Relaxed structures: IrPTe

In IrPTe, a fraction x of the Te atoms was replaced by S. Every composition used one cell of 12 atoms with 4 of these sites, and the atoms and the lattice relaxed.

IrPTe (P213), relaxed in LDA (VASP):
{"group": "P2_13", "cell": {"a": 6.01}, "sites": [["Ir", "4a", 0.229, 0.729, 0.771], ["P", "4a", 0.1307, 0.3693, 0.6307], ["Te", "4a", 0.1281, 0.8719, 0.3719]]}

IrPTe (P213), relaxed in r2SCAN+D3(BJ)-ATM (our DFT code):
{"group": "P2_13", "cell": {"a": 6.045}, "sites": [["Ir", "4a", 0.2297, 0.7297, 0.7703], ["P", "4a", 0.1314, 0.3686, 0.6314], ["Te", "4a", 0.1294, 0.8706, 0.3706]]}

IrPTe (P213), relaxed in r2SCAN0 (our DFT code):
{"group": "P2_13", "cell": {"a": 6.016}, "sites": [["Ir", "4a", 0.2311, 0.7311, 0.7689], ["P", "4a", 0.1317, 0.3683, 0.6317], ["Te", "4a", 0.1303, 0.8697, 0.3697]]}

Ir4P4Te3S (R3), relaxed in PBEsol (our DFT code):
{"group": "R3", "cell": {"a": 8.347, "c": 10.423}, "sites": [["Ir", "3a", 0, 0, 0.2706], ["Ir", "9b", 0.1494, 0.3395, 0.5773], ["P", "3a", 0, 0, 0.8598], ["P", "9b", 0.0876, 0.416, 0.0443], ["S", "3a", 0, 0, 0.6359], ["Te", "9b", 0.0048, 0.7522, 0.1229]]}

Ir4P4Te3S (R3), relaxed in r2SCAN (our DFT code):
{"group": "R3", "cell": {"a": 8.421, "c": 10.453}, "sites": [["Ir", "3a", 0, 0, 0.2701], ["Ir", "9b", 0.1515, 0.3416, 0.5771], ["P", "3a", 0, 0, 0.8588], ["P", "9b", 0.0882, 0.4152, 0.0445], ["S", "3a", 0, 0, 0.6374], ["Te", "9b", 0.0067, 0.7534, 0.1229]]}

Ir4P4Te3S (R3), relaxed in LDA (VASP):
{"group": "R3", "cell": {"a": 8.33, "c": 10.401}, "sites": [["Ir", "3a", 0, 0, 0.2701], ["Ir", "9b", 0.1496, 0.3391, 0.5775], ["P", "3a", 0, 0, 0.8598], ["P", "9b", 0.0876, 0.4161, 0.0443], ["S", "3a", 0, 0, 0.6358], ["Te", "9b", 0.0048, 0.7522, 0.1229]]}

Ir4P4Te3S (R3), relaxed in r2SCAN+D3(BJ)-ATM (our DFT code):
{"group": "R3", "cell": {"a": 8.393, "c": 10.427}, "sites": [["Ir", "3a", 0, 0, 0.2701], ["Ir", "9b", 0.1513, 0.3413, 0.5771], ["P", "3a", 0, 0, 0.8588], ["P", "9b", 0.0881, 0.4152, 0.0445], ["S", "3a", 0, 0, 0.6373], ["Te", "9b", 0.0066, 0.7533, 0.1229]]}

Ir4P4Te3S (R3), relaxed in r2SCAN0 (our DFT code):
{"group": "R3", "cell": {"a": 8.36, "c": 10.366}, "sites": [["Ir", "3a", 0, 0, 0.2688], ["Ir", "9b", 0.152, 0.3403, 0.5776], ["P", "3a", 0, 0, 0.8579], ["P", "9b", 0.0885, 0.415, 0.0446], ["S", "3a", 0, 0, 0.6385], ["Te", "9b", 0.0077, 0.754, 0.1228]]}

Ir2P2TeS (P21), relaxed in PBEsol (our DFT code):
{"group": "P2_1", "cell": {"a": 5.846, "b": 5.85, "c": 5.852, "beta": 91.84}, "sites": [["Ir", "2a", 0.0097, 0.2661, 0.7271], ["Ir", "2a", 0.4817, 0.2365, 0.2442], ["P", "2a", 0.1227, 0.1293, 0.3759], ["P", "2a", 0.3881, 0.3626, 0.8562], ["S", "2a", 0.3879, 0.637, 0.3639], ["Te", "2a", 0.1209, 0.8685, 0.8716]]}

Ir2P2TeS (P21), relaxed in r2SCAN (our DFT code):
{"group": "P2_1", "cell": {"a": 5.885, "b": 5.891, "c": 5.89, "beta": 91.4}, "sites": [["Ir", "2a", 0.0173, 0.2351, 0.7581], ["Ir", "2a", 0.4877, 0.2665, 0.2718], ["P", "2a", 0.1107, 0.3614, 0.1446], ["P", "2a", 0.3787, 0.1303, 0.6258], ["S", "2a", 0.1115, 0.6385, 0.6371], ["Te", "2a", 0.3808, 0.8681, 0.13]]}

Ir2P2TeS (P21), relaxed in LDA (VASP):
{"group": "P2_1", "cell": {"a": 5.834, "b": 5.837, "c": 5.84, "beta": 91.83}, "sites": [["Ir", "2a", 0.0092, 0.2657, 0.7275], ["Ir", "2a", 0.482, 0.237, 0.2446], ["P", "2a", 0.1227, 0.1293, 0.3759], ["P", "2a", 0.3881, 0.3626, 0.8562], ["S", "2a", 0.3878, 0.6369, 0.3638], ["Te", "2a", 0.121, 0.8685, 0.8715]]}

Ir2P2TeS (P21), relaxed in r2SCAN+D3(BJ)-ATM (our DFT code):
{"group": "P2_1", "cell": {"a": 5.868, "b": 5.874, "c": 5.873, "beta": 91.46}, "sites": [["Ir", "2a", 0.0173, 0.2354, 0.7578], ["Ir", "2a", 0.488, 0.2664, 0.2718], ["P", "2a", 0.1107, 0.3615, 0.1446], ["P", "2a", 0.3786, 0.1303, 0.6256], ["S", "2a", 0.1115, 0.6383, 0.6371], ["Te", "2a", 0.3807, 0.8681, 0.1298]]}

Ir2P2TeS (P21), relaxed in r2SCAN0 (our DFT code):
{"group": "P2_1", "cell": {"a": 5.841, "b": 5.848, "c": 5.848, "beta": 91.32}, "sites": [["Ir", "2a", 0.0163, 0.2367, 0.7567], ["Ir", "2a", 0.4893, 0.2653, 0.2708], ["P", "2a", 0.1101, 0.3607, 0.1452], ["P", "2a", 0.3792, 0.1304, 0.626], ["S", "2a", 0.1107, 0.6394, 0.6381], ["Te", "2a", 0.3816, 0.8675, 0.1306]]}

Ir4P4TeS3 (R3), relaxed in PBEsol (our DFT code):
{"group": "R3", "cell": {"a": 8.204, "c": 9.76}, "sites": [["Ir", "3a", 0, 0, 0.7567], ["Ir", "9b", 0.1665, 0.3476, 0.08], ["P", "3a", 0, 0, 0.3758], ["P", "9b", 0.0905, 0.4047, 0.5445], ["S", "9b", 0.0179, 0.7592, 0.6212], ["Te", "3a", 0, 0, 0.1303]]}

Ir4P4TeS3 (R3), relaxed in r2SCAN (our DFT code):
{"group": "R3", "cell": {"a": 8.243, "c": 9.865}, "sites": [["Ir", "3a", 0, 0, 0.7581], ["Ir", "9b", 0.1641, 0.3471, 0.0798], ["P", "3a", 0, 0, 0.3741], ["P", "9b", 0.0913, 0.4042, 0.545], ["S", "9b", 0.0187, 0.7595, 0.6206], ["Te", "3a", 0, 0, 0.1315]]}

Ir4P4TeS3 (R3), relaxed in LDA (VASP):
{"group": "R3", "cell": {"a": 8.187, "c": 9.743}, "sites": [["Ir", "3a", 0, 0, 0.7564], ["Ir", "9b", 0.1667, 0.3474, 0.0801], ["P", "3a", 0, 0, 0.3758], ["P", "9b", 0.0906, 0.4046, 0.5445], ["S", "9b", 0.018, 0.7592, 0.6212], ["Te", "3a", 0, 0, 0.1304]]}

Ir4P4TeS3 (R3), relaxed in r2SCAN+D3(BJ)-ATM (our DFT code):
{"group": "R3", "cell": {"a": 8.222, "c": 9.831}, "sites": [["Ir", "3a", 0, 0, 0.7579], ["Ir", "9b", 0.1644, 0.3471, 0.0798], ["P", "3a", 0, 0, 0.3743], ["P", "9b", 0.0913, 0.4041, 0.545], ["S", "9b", 0.0188, 0.7595, 0.6206], ["Te", "3a", 0, 0, 0.1314]]}

Ir4P4TeS3 (R3), relaxed in r2SCAN0 (our DFT code):
{"group": "R3", "cell": {"a": 8.182, "c": 9.801}, "sites": [["Ir", "3a", 0, 0, 0.757], ["Ir", "9b", 0.1651, 0.3465, 0.0801], ["P", "3a", 0, 0, 0.3738], ["P", "9b", 0.0916, 0.4038, 0.5453], ["S", "9b", 0.0197, 0.7599, 0.6203], ["Te", "3a", 0, 0, 0.1321]]}

IrPS (P213), relaxed in LDA (VASP):
{"group": "P2_13", "cell": {"a": 5.622}, "sites": [["Ir", "4a", 0.2456, 0.7456, 0.7544], ["P", "4a", 0.1374, 0.3626, 0.6374], ["S", "4a", 0.1393, 0.8607, 0.3607]]}

IrPS (P213), relaxed in r2SCAN+D3(BJ)-ATM (our DFT code):
{"group": "P2_13", "cell": {"a": 5.652}, "sites": [["Ir", "4a", 0.244, 0.744, 0.756], ["P", "4a", 0.1384, 0.3616, 0.6384], ["S", "4a", 0.1399, 0.8601, 0.3601]]}

IrPS (P213), relaxed in r2SCAN0 (our DFT code):
{"group": "P2_13", "cell": {"a": 5.629}, "sites": [["Ir", "4a", 0.2447, 0.7447, 0.7553], ["P", "4a", 0.1388, 0.3612, 0.6388], ["S", "4a", 0.1404, 0.8596, 0.3596]]}
